Orthorhombic Y11Co4Bi9 from first principles

The starting structure is that of Y11Ni4In9 (Cmmm), with Ni replaced by Co, and In replaced by Bi.

VASP relaxed the atoms and the lattice in PBE, with PBE PAW potentials (Co, Y_sv, Bi), a 520 eV cutoff, Gaussian smearing of 0.1 eV and 2×2×7 k-points along the computed cell's own vectors. The spins are collinear and spin–orbit coupling is left out, so no moment has an orbital part. An atom's moment is the part within a sphere round it, so the atoms' moments needn't add up to the cell's.

Computing times, on virtual CPUs of a shared Intel Xeon server
Method | k-points | Work | Runs | Total CPU time
PBE (VASP) | 2×2×7 | 1 cell of 24 atoms, relaxed | 4 | 6.4 h
A total includes any relaxation, mostly from another method's geometry, and further runs for band edges, spin states, other properties or references, whose cells and meshes can differ.

The PBE formation energy is against the pure elements, each relaxed by the same method, and has no fitted corrections. In a test on known compounds, such values lay typically 0.05 eV per atom from measured enthalpies, and over 0.18 in one case of ten. It doesn't show whether the crystal is stable against other compounds.

Net spin moment of the 24-atom cell: PBE gives 0.01 μB
Formation energy: PBE gives −0.493 eV/atom
Volume: PBE gives 25.69 Å³ per atom

In PBE the state given has no atom with a moment of 0.1 μB or more, and no gap or one of under 0.1 eV. Its spins started with sizes of 2.5 μB on Co. The crystal was first relaxed from a start with parallel spins, and two other patterns of signs were then tried at that geometry. Both ended with much the same moments as the first. An order that wasn't tried may lie lower. The relaxation kept the symmetry of the atoms and their starting spins. Any distortions of under 0.02 Å were then averaged out.

The crystal is orthorhombic (Cmmm). Its 24-atom cell in extended XYZ format, in Å:
24
Lattice="7.0445 -10.7154 0 7.0445 10.7154 0 0 0 4.0845" pbc="T T T"
Co 4.845 2.138 2.042
Co 9.244 -2.138 2.042
Co 4.845 -2.138 2.042
Co 9.244 2.138 2.042
Y 3.544 3.499 0
Y 10.545 -3.499 0
Y 3.544 -3.499 0
Y 10.545 3.499 0
Y 7.045 -2.601 0
Y 7.045 2.601 0
Y 7.045 -6.856 0
Y 7.045 6.856 0
Y 0 0 0
Y 4.339 0 0
Y 9.75 0 0
Bi 8.715 -4.975 2.042
Bi 5.374 4.975 2.042
Bi 8.715 4.975 2.042
Bi 5.374 -4.975 2.042
Bi 1.902 1.756 2.042
Bi 12.187 -1.756 2.042
Bi 1.902 -1.756 2.042
Bi 12.187 1.756 2.042
Bi 7.045 0 2.042

Spin moments in μB, in the same order of atoms:
PBE: 0.00 0.00 0.00 0.00 0.00 0.00 0.00 0.00 0.00 0.00 0.00 0.00 0.00 0.00 0.00 0.00 0.00 0.00 0.00 0.00 0.00 0.00 0.00 0.00